Relaxed structures: TaPt2Pd

In TaPt2Pd, one Ta atom in 8 was replaced by Zr, Hf or W. All runs used one cell of 32 atoms, in which the atoms and the lattice relaxed.

TaPt2Pd (Pmmn), relaxed in HSE06:
{"group": "Pmmn", "origin": 2, "cell": {"a": 4.567, "b": 5.523, "c": 4.861}, "sites": [["Pd", "2b", 0.25, 0.75, 0.8371], ["Pt", "4e", 0.25, 0.0005, 0.3296], ["Ta", "2a", 0.25, 0.25, 0.8388]]}

Zr substituting for Ta in TaPt2Pd (Pmmn), 1 in 8, relaxed in r2SCAN:
{"group": "Imm2", "cell": {"a": 9.155, "b": 11.129, "c": 9.76}, "sites": [["Pd", "4c", 0.2482, 0, 0.8349], ["Pd", "4c", 0.2489, 0.5, 0.8335], ["Pd", "4d", 0, 0.2486, 0.1667], ["Pd", "4d", 0, 0.2495, 0.6676], ["Pt", "4d", 0, 0.1243, 0.4123], ["Pt", "4d", 0, 0.1246, 0.914], ["Pt", "4d", 0, 0.374, 0.9118], ["Pt", "4d", 0, 0.374, 0.4172], ["Pt", "8e", 0.2464, 0.1266, 0.5847], ["Pt", "8e", 0.25, 0.3751, 0.5868], ["Ta", "2a", 0, 0, 0.1685], ["Ta", "2a", 0, 0, 0.668], ["Ta", "2b", 0, 0.5, 0.6685], ["Ta", "8e", 0.2493, 0.2506, 0.3312], ["Zr", "2b", 0, 0.5, 0.1681]]}

Zr substituting for Ta in TaPt2Pd (Pmmn), 1 in 8, relaxed in PBEsol:
{"group": "Imm2", "cell": {"a": 9.089, "b": 11.072, "c": 9.723}, "sites": [["Pd", "4c", 0.2483, 0, 0.8349], ["Pd", "4c", 0.249, 0.5, 0.8335], ["Pd", "4d", 0, 0.2487, 0.1667], ["Pd", "4d", 0, 0.2497, 0.6675], ["Pt", "4d", 0, 0.1242, 0.4129], ["Pt", "4d", 0, 0.1245, 0.9144], ["Pt", "4d", 0, 0.3742, 0.9125], ["Pt", "4d", 0, 0.3743, 0.4174], ["Pt", "8e", 0.2467, 0.1267, 0.5843], ["Pt", "8e", 0.25, 0.3749, 0.5863], ["Ta", "2a", 0, 0, 0.1686], ["Ta", "2a", 0, 0, 0.6681], ["Ta", "2b", 0, 0.5, 0.6688], ["Ta", "8e", 0.2493, 0.2506, 0.3311], ["Zr", "2b", 0, 0.5, 0.1682]]}

Zr substituting for Ta in TaPt2Pd (Pmmn), 1 in 8, relaxed in HSE06:
{"group": "Imm2", "cell": {"a": 9.145, "b": 11.071, "c": 9.751}, "sites": [["Pd", "4c", 0.2482, 0, 0.834], ["Pd", "4c", 0.249, 0.5, 0.8325], ["Pd", "4d", 0, 0.2487, 0.1677], ["Pd", "4d", 0, 0.2495, 0.6684], ["Pt", "4d", 0, 0.1243, 0.413], ["Pt", "4d", 0, 0.1245, 0.9146], ["Pt", "4d", 0, 0.3741, 0.9126], ["Pt", "4d", 0, 0.3741, 0.4178], ["Pt", "8e", 0.2465, 0.1265, 0.5841], ["Pt", "8e", 0.25, 0.375, 0.586], ["Ta", "2a", 0, 0, 0.1694], ["Ta", "2a", 0, 0, 0.6687], ["Ta", "2b", 0, 0.5, 0.6693], ["Ta", "8e", 0.2493, 0.2505, 0.3305], ["Zr", "2b", 0, 0.5, 0.169]]}

Hf substituting for Ta in TaPt2Pd (Pmmn), 1 in 8, relaxed in r2SCAN:
{"group": "Imm2", "cell": {"a": 9.148, "b": 11.126, "c": 9.754}, "sites": [["Hf", "2b", 0, 0.5, 0.1678], ["Pd", "4c", 0.2488, 0, 0.8347], ["Pd", "4c", 0.2491, 0.5, 0.8334], ["Pd", "4d", 0, 0.2489, 0.1669], ["Pd", "4d", 0, 0.2496, 0.6673], ["Pt", "4d", 0, 0.1244, 0.4125], ["Pt", "4d", 0, 0.1245, 0.9139], ["Pt", "4d", 0, 0.3742, 0.4165], ["Pt", "4d", 0, 0.3743, 0.9122], ["Pt", "8e", 0.247, 0.1264, 0.5851], ["Pt", "8e", 0.25, 0.375, 0.5866], ["Ta", "2a", 0, 0, 0.1684], ["Ta", "2a", 0, 0, 0.668], ["Ta", "2b", 0, 0.5, 0.6684], ["Ta", "8e", 0.2494, 0.2505, 0.3314]]}

Hf substituting for Ta in TaPt2Pd (Pmmn), 1 in 8, relaxed in PBEsol:
{"group": "Imm2", "cell": {"a": 9.084, "b": 11.071, "c": 9.719}, "sites": [["Hf", "2b", 0, 0.5, 0.168], ["Pd", "4c", 0.2487, 0, 0.8347], ["Pd", "4c", 0.2492, 0.5, 0.8334], ["Pd", "4d", 0, 0.2488, 0.1668], ["Pd", "4d", 0, 0.2497, 0.6673], ["Pt", "4d", 0, 0.1243, 0.4131], ["Pt", "4d", 0, 0.1244, 0.9143], ["Pt", "4d", 0, 0.3744, 0.9128], ["Pt", "4d", 0, 0.3745, 0.4168], ["Pt", "8e", 0.2472, 0.1265, 0.5846], ["Pt", "8e", 0.25, 0.3749, 0.5861], ["Ta", "2a", 0, 0, 0.1686], ["Ta", "2a", 0, 0, 0.6682], ["Ta", "2b", 0, 0.5, 0.6687], ["Ta", "8e", 0.2495, 0.2505, 0.3312]]}

Hf substituting for Ta in TaPt2Pd (Pmmn), 1 in 8, relaxed in HSE06:
{"group": "Imm2", "cell": {"a": 9.139, "b": 11.072, "c": 9.748}, "sites": [["Hf", "2b", 0, 0.5, 0.1686], ["Pd", "4c", 0.2486, 0, 0.8339], ["Pd", "4c", 0.2491, 0.5, 0.8325], ["Pd", "4d", 0, 0.2488, 0.1678], ["Pd", "4d", 0, 0.2495, 0.6682], ["Pt", "4d", 0, 0.1243, 0.4131], ["Pt", "4d", 0, 0.1245, 0.9146], ["Pt", "4d", 0, 0.3742, 0.4174], ["Pt", "4d", 0, 0.3742, 0.9128], ["Pt", "8e", 0.2469, 0.1264, 0.5843], ["Pt", "8e", 0.25, 0.375, 0.586], ["Ta", "2a", 0, 0, 0.1693], ["Ta", "2a", 0, 0, 0.6686], ["Ta", "2b", 0, 0.5, 0.6692], ["Ta", "8e", 0.2494, 0.2504, 0.3306]]}

W substituting for Ta in TaPt2Pd (Pmmn), 1 in 8, relaxed in r2SCAN:
{"group": "Imm2", "cell": {"a": 9.144, "b": 11.089, "c": 9.709}, "sites": [["Pd", "4c", 0.2485, 0.5, 0.3306], ["Pd", "4c", 0.2491, 0, 0.332], ["Pd", "4d", 0, 0.2505, 0.6676], ["Pd", "4d", 0, 0.2507, 0.168], ["Pt", "4d", 0, 0.1249, 0.9136], ["Pt", "4d", 0, 0.125, 0.4152], ["Pt", "4d", 0, 0.3758, 0.413], ["Pt", "4d", 0, 0.3758, 0.915], ["Pt", "8e", 0.2483, 0.3756, 0.0865], ["Pt", "8e", 0.2497, 0.1253, 0.0856], ["Ta", "2a", 0, 0, 0.1683], ["Ta", "2a", 0, 0, 0.6688], ["Ta", "2b", 0, 0.5, 0.6683], ["Ta", "8e", 0.2496, 0.2503, 0.8318], ["W", "2b", 0, 0.5, 0.1689]]}

W substituting for Ta in TaPt2Pd (Pmmn), 1 in 8, relaxed in PBEsol:
{"group": "Imm2", "cell": {"a": 9.083, "b": 11.033, "c": 9.677}, "sites": [["Pd", "4c", 0.2487, 0.5, 0.3306], ["Pd", "4c", 0.2492, 0, 0.332], ["Pd", "4d", 0, 0.2504, 0.6677], ["Pd", "4d", 0, 0.2507, 0.168], ["Pt", "4d", 0, 0.1248, 0.9142], ["Pt", "4d", 0, 0.1249, 0.4157], ["Pt", "4d", 0, 0.3759, 0.4135], ["Pt", "4d", 0, 0.3759, 0.9155], ["Pt", "8e", 0.2484, 0.3755, 0.086], ["Pt", "8e", 0.2498, 0.1254, 0.0851], ["Ta", "2a", 0, 0, 0.1685], ["Ta", "2a", 0, 0, 0.6689], ["Ta", "2b", 0, 0.5, 0.6685], ["Ta", "8e", 0.2496, 0.2503, 0.8316], ["W", "2b", 0, 0.5, 0.169]]}

W substituting for Ta in TaPt2Pd (Pmmn), 1 in 8, relaxed in HSE06:
{"group": "Imm2", "cell": {"a": 9.131, "b": 11.037, "c": 9.696}, "sites": [["Pd", "4c", 0.2484, 0.5, 0.33], ["Pd", "4c", 0.2491, 0, 0.3314], ["Pd", "4d", 0, 0.2505, 0.6682], ["Pd", "4d", 0, 0.2508, 0.1686], ["Pt", "4d", 0, 0.125, 0.9141], ["Pt", "4d", 0, 0.1251, 0.4158], ["Pt", "4d", 0, 0.3758, 0.9156], ["Pt", "4d", 0, 0.3758, 0.4134], ["Pt", "8e", 0.2481, 0.3756, 0.086], ["Pt", "8e", 0.2496, 0.1253, 0.0851], ["Ta", "2a", 0, 0, 0.1689], ["Ta", "2a", 0, 0, 0.6695], ["Ta", "2b", 0, 0.5, 0.6689], ["Ta", "8e", 0.2495, 0.2503, 0.8312], ["W", "2b", 0, 0.5, 0.1695]]}
